Relaxed structures: Si2N2O

A uniaxial stress strained Si2N2O along [001]. Positive strain is tensile. The atoms and the rest of the lattice relaxed, so that the only stress is the imposed one.

Si2N2O (Cmc21), -1% uniaxial strain along [001], relaxed in PBEsol (VASP):
{"group": "Cmc2_1", "cell": {"a": 8.943, "b": 5.527, "c": 4.819}, "sites": [["N", "8b", 0.2173, 0.1244, 0.1182], ["O", "4a", 0, 0.2132, 0.7149], ["Si", "8b", 0.1761, 0.1515, 0.7707]]}

Si2N2O (Cmc21), +1% uniaxial strain along [001], relaxed in PBEsol (VASP):
{"group": "Cmc2_1", "cell": {"a": 8.918, "b": 5.516, "c": 4.916}, "sites": [["N", "8b", 0.2199, 0.1234, 0.1138], ["O", "4a", 0, 0.2083, 0.7229], ["Si", "8b", 0.1775, 0.15, 0.7711]]}

Si2N2O (Cmc21), +2% uniaxial strain along [001], relaxed in PBEsol (VASP):
{"group": "Cmc2_1", "cell": {"a": 8.905, "b": 5.512, "c": 4.965}, "sites": [["N", "8b", 0.2213, 0.1229, 0.1117], ["O", "4a", 0, 0.2057, 0.727], ["Si", "8b", 0.1782, 0.1491, 0.7712]]}

Si2N2O (Cmc21), +2% uniaxial strain along [001], other dimensions held, relaxed in PBEsol (VASP):
{"group": "Cmc2_1", "cell": {"a": 8.931, "b": 5.521, "c": 4.965}, "sites": [["N", "8b", 0.222, 0.1228, 0.1113], ["O", "4a", 0, 0.2032, 0.7281], ["Si", "8b", 0.1783, 0.1488, 0.771]]}
